Relaxed structures: InGa2Te2Se

In InGa2Te2Se, a fraction x of the Te atoms was replaced by S. Every composition used one cell of 12 atoms with 4 of these sites, and the atoms and the lattice relaxed.

InGa2Te2Se (Cm), relaxed in r2SCAN+rVV10+SOC:
{"group": "Cm", "cell": {"a": 17.398, "b": 4.07, "c": 10.973, "beta": 109.1}, "sites": [["Ga", "2a", 0.0677, 0.5, 0.0857], ["Ga", "2a", 0.14, 0, 0.3988], ["Ga", "2a", 0.2505, 0, 0.3058], ["Ga", "2a", 0.4342, 0, 0.924], ["In", "2a", 0.241, 0.5, 0.6915], ["In", "2a", 0.3684, 0.5, 0.5975], ["Se", "2a", 0.0552, 0.5, 0.3027], ["Se", "2a", 0.4618, 0, 0.7158], ["Te", "2a", 0.1243, 0, 0.6324], ["Te", "2a", 0.1605, 0, 0.0568], ["Te", "2a", 0.3415, 0.5, 0.9545], ["Te", "2a", 0.3547, 0.5, 0.3346]]}

In2Ga4Te3SSe2 (Cm), relaxed in rVV10:
{"group": "Cm", "cell": {"a": 17.364, "b": 4.078, "c": 10.508, "beta": 104.83}, "sites": [["Ga", "2a", 0.0728, 0.5, 0.0749], ["Ga", "2a", 0.2537, 0.5, 0.7062], ["Ga", "2a", 0.3609, 0.5, 0.5852], ["Ga", "2a", 0.4417, 0, 0.9097], ["In", "2a", 0.1257, 0, 0.419], ["In", "2a", 0.2476, 0, 0.293], ["S", "2a", 0.1515, 0, 0.0585], ["Se", "2a", 0.0337, 0.5, 0.2956], ["Se", "2a", 0.4499, 0, 0.6736], ["Te", "2a", 0.1488, 0, 0.6987], ["Te", "2a", 0.3486, 0.5, 0.9568], ["Te", "2a", 0.365, 0.5, 0.3288]]}

In2Ga4Te3SSe2 (Cm), relaxed in r2SCAN+rVV10+SOC:
{"group": "Cm", "cell": {"a": 17.494, "b": 3.977, "c": 10.523, "beta": 107.22}, "sites": [["Ga", "2a", 0.0717, 0.5, 0.0767], ["Ga", "2a", 0.2555, 0.5, 0.7013], ["Ga", "2a", 0.3591, 0.5, 0.5872], ["Ga", "2a", 0.4418, 0, 0.909], ["In", "2a", 0.1275, 0, 0.4152], ["In", "2a", 0.247, 0, 0.2987], ["S", "2a", 0.1487, 0, 0.0645], ["Se", "2a", 0.0355, 0.5, 0.2903], ["Se", "2a", 0.4466, 0, 0.6778], ["Te", "2a", 0.1527, 0, 0.6913], ["Te", "2a", 0.3509, 0.5, 0.9515], ["Te", "2a", 0.3631, 0.5, 0.3366]]}

InGa2TeSSe (Cm), relaxed in rVV10:
{"group": "Cm", "cell": {"a": 17.078, "b": 3.997, "c": 10.35, "beta": 104.82}, "sites": [["Ga", "2a", 0.0637, 0.5, 0.0818], ["Ga", "2a", 0.2484, 0.5, 0.6961], ["Ga", "2a", 0.3623, 0.5, 0.5833], ["Ga", "2a", 0.4336, 0, 0.9111], ["In", "2a", 0.1304, 0, 0.4206], ["In", "2a", 0.2609, 0, 0.3049], ["S", "2a", 0.1617, 0, 0.6763], ["S", "2a", 0.3597, 0.5, 0.3524], ["Se", "2a", 0.0303, 0.5, 0.31], ["Se", "2a", 0.4528, 0, 0.6748], ["Te", "2a", 0.1599, 0, 0.0351], ["Te", "2a", 0.3365, 0.5, 0.9538]]}

InGa2TeSSe (Cm), relaxed in r2SCAN+rVV10+SOC:
{"group": "Cm", "cell": {"a": 17.147, "b": 3.905, "c": 10.34, "beta": 106.98}, "sites": [["Ga", "2a", 0.0636, 0.5, 0.082], ["Ga", "2a", 0.2485, 0.5, 0.693], ["Ga", "2a", 0.3589, 0.5, 0.5857], ["Ga", "2a", 0.433, 0, 0.9109], ["In", "2a", 0.1342, 0, 0.4174], ["In", "2a", 0.2612, 0, 0.3077], ["S", "2a", 0.1636, 0, 0.6707], ["S", "2a", 0.359, 0.5, 0.3599], ["Se", "2a", 0.0342, 0.5, 0.3046], ["Se", "2a", 0.4481, 0, 0.6798], ["Te", "2a", 0.1579, 0, 0.0386], ["Te", "2a", 0.3379, 0.5, 0.9498]]}

In2Ga4TeS3Se2 (Cm), relaxed in r2SCAN+D3(BJ):
{"group": "Cm", "cell": {"a": 16.959, "b": 3.815, "c": 10.234, "beta": 106.88}, "sites": [["Ga", "2a", 0.0558, 0.5, 0.0872], ["Ga", "2a", 0.2558, 0.5, 0.6974], ["Ga", "2a", 0.3633, 0.5, 0.5826], ["Ga", "2a", 0.4247, 0, 0.9107], ["In", "2a", 0.1356, 0, 0.4259], ["In", "2a", 0.2585, 0, 0.3037], ["S", "2a", 0.1698, 0, 0.6827], ["S", "2a", 0.3416, 0.5, 0.9216], ["S", "2a", 0.3592, 0.5, 0.3533], ["Se", "2a", 0.0316, 0.5, 0.315], ["Se", "2a", 0.4535, 0, 0.6844], ["Te", "2a", 0.1506, 0, 0.0354]]}

In2Ga4TeS3Se2 (Cm), relaxed in rVV10:
{"group": "Cm", "cell": {"a": 16.863, "b": 3.902, "c": 10.22, "beta": 104.56}, "sites": [["Ga", "2a", 0.0557, 0.5, 0.0877], ["Ga", "2a", 0.2555, 0.5, 0.7006], ["Ga", "2a", 0.3667, 0.5, 0.58], ["Ga", "2a", 0.4243, 0, 0.9125], ["In", "2a", 0.133, 0, 0.4289], ["In", "2a", 0.2589, 0, 0.2991], ["S", "2a", 0.1675, 0, 0.6879], ["S", "2a", 0.3389, 0.5, 0.9264], ["S", "2a", 0.3606, 0.5, 0.345], ["Se", "2a", 0.0284, 0.5, 0.3216], ["Se", "2a", 0.458, 0, 0.6797], ["Te", "2a", 0.1526, 0, 0.0306]]}

In2Ga4TeS3Se2 (Cm), relaxed in r2SCAN+rVV10+SOC:
{"group": "Cm", "cell": {"a": 16.94, "b": 3.815, "c": 10.225, "beta": 106.78}, "sites": [["Ga", "2a", 0.0558, 0.5, 0.0874], ["Ga", "2a", 0.2557, 0.5, 0.6974], ["Ga", "2a", 0.3634, 0.5, 0.5824], ["Ga", "2a", 0.4246, 0, 0.9108], ["In", "2a", 0.1357, 0, 0.4261], ["In", "2a", 0.2586, 0, 0.3034], ["S", "2a", 0.1694, 0, 0.6829], ["S", "2a", 0.3413, 0.5, 0.9219], ["S", "2a", 0.3595, 0.5, 0.3528], ["Se", "2a", 0.0316, 0.5, 0.3156], ["Se", "2a", 0.4538, 0, 0.6843], ["Te", "2a", 0.1508, 0, 0.0351]]}

InGa2S2Se (Cm), relaxed in rVV10:
{"group": "Cm", "cell": {"a": 16.933, "b": 3.793, "c": 9.769, "beta": 102.69}, "sites": [["Ga", "2a", 0.0623, 0.5, 0.085], ["Ga", "2a", 0.2599, 0.5, 0.7092], ["Ga", "2a", 0.3643, 0.5, 0.5648], ["Ga", "2a", 0.4326, 0, 0.9087], ["In", "2a", 0.1302, 0, 0.4422], ["In", "2a", 0.2492, 0, 0.2892], ["S", "2a", 0.1445, 0, 0.0513], ["S", "2a", 0.172, 0, 0.7102], ["S", "2a", 0.3482, 0.5, 0.9357], ["S", "2a", 0.3519, 0.5, 0.3164], ["Se", "2a", 0.0266, 0.5, 0.3275], ["Se", "2a", 0.4583, 0, 0.6599]]}

InGa2S2Se (Cm), relaxed in r2SCAN+rVV10+SOC:
{"group": "Cm", "cell": {"a": 17.02, "b": 3.71, "c": 9.718, "beta": 104.45}, "sites": [["Ga", "2a", 0.0617, 0.5, 0.086], ["Ga", "2a", 0.2614, 0.5, 0.7058], ["Ga", "2a", 0.3624, 0.5, 0.5661], ["Ga", "2a", 0.4333, 0, 0.9071], ["In", "2a", 0.1317, 0, 0.4404], ["In", "2a", 0.2478, 0, 0.2935], ["S", "2a", 0.1422, 0, 0.0558], ["S", "2a", 0.1755, 0, 0.7072], ["S", "2a", 0.349, 0.5, 0.3207], ["S", "2a", 0.351, 0.5, 0.9313], ["Se", "2a", 0.0288, 0.5, 0.3242], ["Se", "2a", 0.4552, 0, 0.6621]]}
